Monoclinic Tl6Cd2BiSb from first principles

This crystal was built from In3SnBi (P21/m) by replacing Sn by Cd, then replacing In by Tl, then replacing 50% of the Bi by Sb in an ordered pattern.

Our DFT code relaxed the cell in PBEsol, with our DFT code's soft PAW datasets, plane waves to 420 eV, Gaussian smearing of 0.1 eV. A copy was also relaxed with the hybrid HSE06 (our DFT code) and the machine-learned potential SevenNet-0.

Computing times, on virtual CPUs of a shared AMD EPYC server
Method | k-points | One run
PBEsol (our DFT code) | 6×6×3 | 1.6 min on 1 CPU
rMS-RPBEl (VASP) | 6×6×3 | not given
r2SCAN (GPAW) | 6×6×3 | not given
HSE06 (our DFT code) | 6×6×3 | 93 s on 6 CPUs
SevenNet-0 | n/a | under 1 s on 1 CPU
One run is the wall time to compute the 10-atom cell from scratch, at fixed geometry with those k-points, plus any analysis of its bands, orbitals and charges, which differs between methods.

The relaxed crystal lies within 0.1 Å of the higher symmetry Amm2. In a test of crystals so near a higher symmetry, about one in twenty had stopped over 1 meV per atom short of its minimum. PBEsol: This metal's shear constants change too much with the k-mesh or smearing to give. HSE06 tends to make a metal's bands too wide and its moments too large, so a GGA is often nearer to measurement. The density of states is a broadened average over interpolated bands, and can be 20% or more from the value at the Fermi level itself.

data_Tl6Cd2BiSb
_symmetry_space_group_name_H-M 'Pm'
_symmetry_Int_Tables_number 6
_cell_length_a 4.959
_cell_length_b 4.882
_cell_length_c 11.65
_cell_angle_alpha 90
_cell_angle_beta 102.13
_cell_angle_gamma 90
loop_
_atom_site_label
_atom_site_fract_x
_atom_site_fract_y
_atom_site_fract_z
Tl1 0.0529 0 0.1054
Tl2 0.9462 0.5 0.8914
Tl3 0.6556 0 0.3147
Tl4 0.3449 0.5 0.6873
Tl5 0.8457 0 0.687
Tl6 0.1544 0.5 0.3147
Cd1 0.2516 0 0.5
Cd2 0.7483 0.5 0.5011
Sb1 0.4538 0 0.9032
Bi1 0.5464 0.5 0.0952

Property | Method and value
Formation energy (eV/atom) | PBEsol gives 0.037, HSE06 gives 0.042, SevenNet-0 gives 0.013
Volume per atom (Å³) | PBEsol gives 27.57, HSE06 gives 29.37, SevenNet-0 gives 30.41
Bulk modulus (GPa) | PBEsol gives 38, SevenNet-0 gives 25
Density of states within 0.4 eV of E_F (states/eV per atom) | PBEsol gives 0.47, HSE06 gives 0.43

It has no band gap in PBEsol. It has none in HSE06 either. The hybrid HISS in our DFT code has no result, as it relaxes the crystal to another structure.

At 0 K, PBEsol finds no imaginary vibration at the zone centre, though SevenNet-0 finds a vibration that is very soft or unstable. In PBEsol it is unstable against its elements.